Relaxed structures: In3Ga2PAs4

One point defect at a time was put into In3Ga2PAs4: As vacancy (next to 3 Ga and 1 In); In interstitial. The perfect cell has 30 atoms. Its lattice was held, and the atoms relaxed.

In3Ga2PAs4 (Cm), relaxed in PBEsol (VASP):
{"group": "Cm", "cell": {"a": 7.202, "b": 4.158, "c": 17.168, "beta": 98.04}, "sites": [["As", "2a", 0.0006, 0, 0.002], ["As", "2a", 0.1966, 0, 0.5899], ["As", "2a", 0.3004, 0.5, 0.4014], ["As", "2a", 0.4045, 0, 0.2132], ["Ga", "2a", 0.3486, 0.5, 0.5459], ["Ga", "2a", 0.4524, 0, 0.3574], ["In", "2a", 0.052, 0, 0.1559], ["In", "2a", 0.148, 0.5, 0.9442], ["In", "2a", 0.2484, 0, 0.7448], ["P", "2a", 0.0985, 0.5, 0.7952]]}

A neutral As vacancy (next to 3 Ga and 1 In) in In3Ga2PAs4 (Cm), 30-atom cell, spin-polarized, relaxed in PBEsol (VASP):
29
Lattice="-6.2371 -3.601 0 6.2371 -3.601 0 2.079 1.2003 16.9998" pbc="T T T"
As -0.018 -0.01 0.008
In -2.074 -3.62 2.631
In 2.066 -3.587 2.631
In 0.024 0.014 2.662
As -2.074 -1.198 3.604
As 0.003 -4.78 3.68
As 2.099 -1.208 3.68
Ga -1.991 -1.149 6.077
Ga 0.015 -4.737 6.164
Ga 2.142 -1.219 6.164
As -4.115 -2.376 6.818
As 4.25 -2.407 6.999
As 0.04 -2.318 6.999
Ga -3.774 -2.179 9.209
Ga 4.338 -2.472 9.539
Ga 0.028 -2.209 9.539
As -2.009 -3.611 10.107
As 2.106 -3.535 10.107
In -0.19 -0.11 12.024
In -2.193 -3.656 12.741
In 1.975 -3.673 12.741
P -0.11 -5 13.384
P 1.852 -1.196 13.384
P -2.099 -1.212 13.451
In -0.047 -4.904 15.949
In 1.967 -1.189 15.949
In -2.078 -1.2 16.005
As -0.041 -2.484 16.984
As 4.065 -2.394 16.984

A neutral In interstitial in In3Ga2PAs4 (Cm), 30-atom cell, relaxed in PBEsol (VASP):
31
Lattice="-6.2371 -3.601 0 6.2371 -3.601 0 2.079 1.2003 16.9998" pbc="T T T"
In -2.175 -3.625 2.529
In 2.042 -3.623 2.519
In -0.069 -0.071 2.529
As -0.061 -4.837 3.344
As 4.089 -4.84 3.508
As 2.011 -1.241 3.508
In -0.079 -4.847 5.912
Ga 4.067 -4.826 5.931
Ga 2.012 -1.267 5.931
As -4.105 -2.578 6.792
As 4.037 -2.471 6.799
As -0.127 -2.267 6.792
Ga 1.909 -3.699 7.619
Ga -4.204 -2.512 9.33
Ga -0.119 -2.385 9.33
Ga 4.111 -2.428 9.328
As -2.112 -3.66 10.03
As 6.17 -3.601 10.03
As 1.991 -3.652 10.148
In -2.126 -3.64 12.657
In 6.18 -3.623 12.657
In 2.024 -3.633 12.801
P -0.068 -4.841 13.5
P -2.112 -1.246 13.481
P 2.023 -1.206 13.481
In -0.067 -4.84 16.014
In -2.13 -1.242 15.999
In 2.018 -1.224 15.999
As -0.057 -2.434 16.941
As 4.094 -2.438 16.934
As 2.022 1.168 16.941
